Crystal record: HfMo3N4 (Pm-3m)

This crystal was built from HfTi3N4 (Pm-3m; itself made from TiN by substitution) by replacing Ti by Mo.

Method
We optimised the atoms and lattice with plane-wave r2SCAN in our DFT code, keeping the symmetry. We then ran the hybrid HSE06 (our DFT code) on the result. For comparison we relaxed it with PBEsol (our DFT code) and the machine-learned potential PET-OMat-S.

Computing times, on virtual CPUs of a shared Intel Xeon server
Method | k-points | One run
r2SCAN (our DFT code) | 9×9×9 | 43 s on 1 CPU
PBEsol (our DFT code) | 9×9×9 | 24 s on 1 CPU
r2SCAN+D3(BJ) (our DFT code) | 9×9×9 | 23 s on 1 CPU
HSE06 (our DFT code) | 7×7×7 | 50 s on 4 CPUs
HISS (our DFT code) | 5×5×5 | 37 s on 2 CPUs
PET-OMat-S | n/a | under 1 s on 1 CPU
PBEsol+DMFT (w2dynamics) | 16×16×16 | not given
One run is the wall time to compute the 8-atom cell from scratch, at fixed geometry with those k-points, plus any analysis of its bands, orbitals and charges, which differs between methods. DMFT's k-points and times are for primitive cells, which can have fewer atoms, and one run covers its bands and all the iterations of its loop.

A machine-learned potential finds that this structure, once disturbed, distorts and gains at least 154 meV per atom. HSE06 tends to make a metal's bands too wide and its moments too large, so a GGA is often nearer to measurement. The density of states is a broadened average over interpolated bands, and can be 20% or more from the value at the Fermi level itself.

Structure
{"space_group": "Pm-3m (No. 221)", "abc_angstrom": [4.378, 4.378, 4.378], "angles": [90, 90, 90], "sites": [["N", "1b", 0.5, 0.5, 0.5], ["N", "3d", 0, 0, 0.5], ["Mo", "3c", 0, 0.5, 0.5], ["Hf", "1a", 0, 0, 0]]}

Properties
Formation energy (eV/atom): r2SCAN gives −0.572, PBEsol gives −0.642, PET-OMat-S gives −0.558
Volume per atom (Å³): r2SCAN gives 10.49, PBEsol gives 10.27, PET-OMat-S gives 10.55
Bulk modulus (GPa): PBEsol gives 336, PET-OMat-S gives 325
Density of states at E_F (states/eV per atom): r2SCAN gives 0.74, HSE06 gives 0.56, PBEsol gives 0.73
Highest phonon at Γ (cm⁻¹): PBEsol gives 512, PET-OMat-S gives 507

It has no band gap in r2SCAN, and the states at the Fermi level are mainly Mo d. It has none in HSE06 either. In VASP, PBEsol gives a formation energy of −0.704 eV/atom (while in our DFT code it gives −0.642 eV/atom). Dynamical mean-field theory (PBEsol+DMFT in w2dynamics; U = 3.7 eV and J = 0.53 eV on Mo d; a static U of 6 eV on N p) describes the paramagnet at 600 K. Such results depend on U and J, and some true Mott insulators stay metals. The paramagnet is a Fermi liquid. It has a mass enhancement of 1.3 and no large unscreened d moment.

Stability
At 0 K, PBEsol finds it unstable, with imaginary vibration at the zone centre (down to 328i cm⁻¹).